Relaxed structures: HfZrN2Cl2

In a sheet of HfZrN2Cl2, one Zr atom in 4 was replaced by Ti or In. All runs used one cell of 24 atoms, in which the atoms and the in-plane lattice relaxed.

Ti substituting for Zr in a sheet of HfZrN2Cl2, 1 in 4, relaxed in PBEsol (VASP):
24
Lattice="-3.5427 -6.1361 0 7.0853 0 0 0 0 19.2106" pbc="T T F"
Cl -1.771 -5.112 6.523
Cl 1.771 -5.113 6.521
Cl -0.002 -2.046 6.523
Cl 3.544 -2.046 6.523
Hf 0.002 -6.135 8.313
Hf 3.541 -6.135 8.313
Hf -1.771 -3.068 8.308
Hf 1.771 -3.07 8.313
N 1.771 -1.023 8.736
N 0.007 -4.095 8.755
N 3.536 -4.095 8.755
N 5.314 -1.015 8.755
N -1.771 -3.068 10.437
N 1.771 -2.988 10.446
N 0.07 -0.04 10.446
N 3.473 -0.04 10.446
Ti 1.771 -1.023 10.738
Zr -0.009 -4.086 10.928
Zr 3.551 -4.086 10.928
Zr 5.314 -1.033 10.928
Cl -1.771 -5.13 12.669
Cl 1.771 -5.113 12.68
Cl 0.015 -2.037 12.669
Cl 3.528 -2.037 12.669

In substituting for Zr in a sheet of HfZrN2Cl2, 1 in 4, spin-polarized, relaxed in PBEsol (VASP):
24
Lattice="-3.5673 -6.1787 0 7.1345 0 0 0 0 19.2106" pbc="T T F"
Cl -1.784 -5.154 6.493
Cl 1.784 -5.149 6.491
Cl 0.005 -2.057 6.493
Cl 3.562 -2.057 6.493
Hf 0.02 -6.167 8.286
Hf 3.548 -6.167 8.286
Hf -1.784 -3.089 8.282
Hf 1.784 -3.112 8.286
N 1.784 -1.03 8.572
N -0.002 -4.118 8.709
N 3.57 -4.118 8.709
N 5.351 -1.033 8.709
N -1.784 -3.089 10.414
N 1.784 -3.055 10.41
N 0.03 -0.017 10.41
N 3.538 -0.017 10.41
Zr -0.003 -4.118 10.878
Zr 3.57 -4.118 10.878
Zr 5.351 -1.033 10.878
In 1.784 -1.03 11.251
Cl 1.784 -5.149 12.649
Cl -1.784 -5.047 12.78
Cl -0.089 -2.111 12.78
Cl 3.656 -2.111 12.78
